Relaxed structures: La2NiGa10

Biaxial strain was applied to La2NiGa10 in the (100) plane. Positive strain is tensile. The atoms and the rest of the lattice relaxed, so that the only stress is the imposed one.

La2NiGa10 (I4/mmm), relaxed in r2SCAN (VASP):
{"group": "I4/mmm", "cell": {"a": 4.339, "c": 26.075}, "sites": [["Ga", "4d", 0, 0.5, 0.25], ["Ga", "4e", 0, 0, 0.303], ["Ga", "4e", 0, 0, 0.3966], ["Ga", "8g", 0, 0.5, 0.0484], ["La", "4e", 0, 0, 0.143], ["Ni", "2a", 0, 0, 0]]}

La2NiGa10 (I4/mmm), relaxed in PBEsol (VASP):
{"group": "I4/mmm", "cell": {"a": 4.303, "c": 25.953}, "sites": [["Ga", "4d", 0, 0.5, 0.25], ["Ga", "4e", 0, 0, 0.3033], ["Ga", "4e", 0, 0, 0.3965], ["Ga", "8g", 0, 0.5, 0.0486], ["La", "4e", 0, 0, 0.1438], ["Ni", "2a", 0, 0, 0]]}

La2NiGa10 (I4/mmm), +1% biaxial strain in the (100) plane, relaxed in r2SCAN (VASP):
{"group": "Immm", "cell": {"a": 4.291, "b": 4.382, "c": 26.337}, "sites": [["Ga", "4i", 0, 0, 0.3034], ["Ga", "4i", 0, 0, 0.3966], ["Ga", "4j", 0, 0.5, 0.0479], ["Ga", "4j", 0, 0.5, 0.2512], ["Ga", "4j", 0, 0.5, 0.4516], ["La", "4i", 0, 0, 0.1423], ["Ni", "2a", 0, 0, 0]]}

La2NiGa10 (I4/mmm), +1% biaxial strain in the (100) plane, relaxed in PBEsol (VASP):
{"group": "Immm", "cell": {"a": 4.254, "b": 4.346, "c": 26.214}, "sites": [["Ga", "4i", 0, 0, 0.3037], ["Ga", "4i", 0, 0, 0.3965], ["Ga", "4j", 0, 0.5, 0.0481], ["Ga", "4j", 0, 0.5, 0.2512], ["Ga", "4j", 0, 0.5, 0.4513], ["La", "4i", 0, 0, 0.1431], ["Ni", "2a", 0, 0, 0]]}

La2NiGa10 (I4/mmm), +2% biaxial strain in the (100) plane, relaxed in r2SCAN (VASP):
{"group": "Immm", "cell": {"a": 4.258, "b": 4.425, "c": 26.598}, "sites": [["Ga", "4i", 0, 0, 0.3036], ["Ga", "4i", 0, 0, 0.3967], ["Ga", "4j", 0, 0.5, 0.0475], ["Ga", "4j", 0, 0.5, 0.2518], ["Ga", "4j", 0, 0.5, 0.4516], ["La", "4i", 0, 0, 0.1417], ["Ni", "2a", 0, 0, 0]]}

La2NiGa10 (I4/mmm), +2% biaxial strain in the (100) plane, relaxed in PBEsol (VASP):
{"group": "Immm", "cell": {"a": 4.218, "b": 4.389, "c": 26.474}, "sites": [["Ga", "4i", 0, 0, 0.304], ["Ga", "4i", 0, 0, 0.3965], ["Ga", "4j", 0, 0.5, 0.0477], ["Ga", "4j", 0, 0.5, 0.252], ["Ga", "4j", 0, 0.5, 0.4513], ["La", "4i", 0, 0, 0.1426], ["Ni", "2a", 0, 0, 0]]}

La2NiGa10 (I4/mmm), +3% biaxial strain in the (100) plane, relaxed in r2SCAN (VASP):
{"group": "Immm", "cell": {"a": 4.23, "b": 4.469, "c": 26.858}, "sites": [["Ga", "4i", 0, 0, 0.3036], ["Ga", "4i", 0, 0, 0.3966], ["Ga", "4j", 0, 0.5, 0.0471], ["Ga", "4j", 0, 0.5, 0.2523], ["Ga", "4j", 0, 0.5, 0.4517], ["La", "4i", 0, 0, 0.1413], ["Ni", "2a", 0, 0, 0]]}

La2NiGa10 (I4/mmm), +3% biaxial strain in the (100) plane, relaxed in PBEsol (VASP):
{"group": "Immm", "cell": {"a": 4.191, "b": 4.432, "c": 26.733}, "sites": [["Ga", "4i", 0, 0, 0.3041], ["Ga", "4i", 0, 0, 0.3964], ["Ga", "4j", 0, 0.5, 0.0473], ["Ga", "4j", 0, 0.5, 0.2526], ["Ga", "4j", 0, 0.5, 0.4512], ["La", "4i", 0, 0, 0.1422], ["Ni", "2a", 0, 0, 0]]}

La2NiGa10 (I4/mmm), +3% biaxial strain in the (100) plane, other dimensions held, relaxed in r2SCAN (VASP):
{"group": "Immm", "cell": {"a": 4.339, "b": 4.469, "c": 26.858}, "sites": [["Ga", "4i", 0, 0, 0.3035], ["Ga", "4i", 0, 0, 0.3968], ["Ga", "4j", 0, 0.5, 0.0473], ["Ga", "4j", 0, 0.5, 0.2517], ["Ga", "4j", 0, 0.5, 0.4521], ["La", "4i", 0, 0, 0.1402], ["Ni", "2a", 0, 0, 0]]}

La2NiGa10 (I4/mmm), +3% biaxial strain in the (100) plane, other dimensions held, relaxed in PBEsol (VASP):
{"group": "Immm", "cell": {"a": 4.303, "b": 4.432, "c": 26.733}, "sites": [["Ga", "4i", 0, 0, 0.304], ["Ga", "4i", 0, 0, 0.3967], ["Ga", "4j", 0, 0.5, 0.0475], ["Ga", "4j", 0, 0.5, 0.2516], ["Ga", "4j", 0, 0.5, 0.4517], ["La", "4i", 0, 0, 0.1411], ["Ni", "2a", 0, 0, 0]]}
